Relaxed structures: TiO

The crystal structure of TiO was changed from C2/m to P-62m or P63/mmc. The composition was held, and the atoms and the lattice relaxed within each structure's symmetry.

TiO (C2/m), relaxed in WC (SIESTA):
{"group": "C2/m", "cell": {"a": 9.237, "b": 4.136, "c": 5.777, "beta": 107.33}, "sites": [["O", "2b", 0, 0.5, 0], ["O", "4i", 0.1697, 0, 0.3421], ["O", "4i", 0.1702, 0, 0.8319], ["Ti", "2c", 0, 0, 0.5], ["Ti", "4i", 0.1512, 0.5, 0.3246], ["Ti", "4i", 0.1642, 0.5, 0.8296]]}

TiO (P-62m), relaxed in LDA (VASP):
{"group": "P-62m", "cell": {"a": 4.924, "c": 2.81}, "sites": [["O", "3f", 0, 0.3951, 0], ["Ti", "1a", 0, 0, 0], ["Ti", "2d", "1/3", "2/3", 0.5]]}

TiO (P-62m), relaxed in WC (SIESTA):
{"group": "P-62m", "cell": {"a": 4.973, "c": 2.851}, "sites": [["O", "3f", 0, 0.3949, 0], ["Ti", "1a", 0, 0, 0], ["Ti", "2d", "1/3", "2/3", 0.5]]}

TiO (P63/mmc), relaxed in LDA (VASP):
{"group": "P6_3/mmc", "cell": {"a": 2.798, "c": 5.4}, "sites": [["O", "2a", 0, 0, 0], ["Ti", "2c", "1/3", "2/3", 0.25]]}

TiO (P63/mmc), relaxed in WC (SIESTA):
{"group": "P6_3/mmc", "cell": {"a": 2.83, "c": 5.481}, "sites": [["O", "2a", 0, 0, 0], ["Ti", "2c", "1/3", "2/3", 0.25]]}
